InSbSe2 (R3m)

InSbSe2 was modelled from InBiS2 (R3m) by replacing Bi by Sb, then replacing S by Se.

Method
The geometry is from r2SCAN+rVV10 (our DFT code, 500 eV cutoff) under symmetry constraints. Single-point runs followed with the hybrid HSE06 (our DFT code) and RPA@r2SCAN (VASP). Values from rVV10 (our DFT code) follow a separate relaxation.

Computing times, on virtual CPUs of a shared Intel Xeon server
Method | k-points | One run
r2SCAN+rVV10 (our DFT code) | 11×11×11 | 3.6 min on 1 CPU
r2SCAN+rVV10 (VASP) | 11×11×11 | not given
rVV10 (our DFT code) | 11×11×11 | 98 s on 1 CPU
HLE17 (VASP) | 11×11×11 | not given
HSEsol (our DFT code) | 6×6×6 | 1.7 min on 2 CPUs
HSE06 (our DFT code) | 10×10×10 | 78 s on 12 CPUs
RPA@r2SCAN (VASP) | n/a | not given
One run is the wall time to compute the 4-atom cell from scratch, at fixed geometry with those k-points, plus any analysis of its bands, orbitals and charges, which differs between methods. The RPA's time for a cell covers about twenty starts of its program, on the primitive cell and several k-meshes, which count as one run.

Spin-orbit coupling is left out of the properties listed below, though the crystal holds Sb. The RPA's numerical error is about 5 meV per atom in a crystal with a clear gap and 15 in one without, or at times three times that, so it doesn't resolve smaller differences.

Structure
The crystal is trigonal (R3m). Its primitive cell in POSCAR format:
InSbSe2
1.0
-4.0662 0 0
-2.0331 3.5214 0.0006
2.0331 -1.1726 -7.8253
Se In Sb
2 1 1
Direct
0.4 0.4 0.2
0.5893 0.5893 0.7679
0.1776 0.1776 0.5327
0.0001 0.0001 0.0004

In has 3 Se at 2.98 Å; Sb has 6 Se at 2.82 to 2.97 Å.

Properties
Property | Method and value
Band gap (eV) | r2SCAN+rVV10 gives 0.33, HSE06 gives 0.45
Formation energy (eV/atom) | r2SCAN+rVV10 gives −0.297, rVV10 gives −0.298, RPA@r2SCAN gives −0.281
Volume per atom (Å³) | r2SCAN+rVV10 gives 28.01, rVV10 gives 29.45
Harmonic-mean electron mass (m_e) | HSE06 gives 0.216
Harmonic-mean hole mass (m_e) | r2SCAN+rVV10 gives 0.17, HSE06 gives 0.18
Highest TO phonon at Γ (cm⁻¹) | rVV10 gives 158

In r2SCAN+rVV10 the gap is indirect; the conduction edge is mainly In p and Sb p. The cohesive energies that follow leave out zero-point motion and spin-orbit coupling. Auxiliary-field quantum Monte Carlo (AFQMC, in our DFT code with VASP) gives a cohesive energy of 2.96 ± 0.07 eV/atom at the r2SCAN+rVV10 geometry, while PBEsol gives 3.22, r2SCAN gives 2.79, Hartree-Fock gives 0.77 and the RPA on Hartree-Fock's orbitals gives 2.43.

Stability
At 0 K, rVV10 finds no imaginary vibration at the zone centre.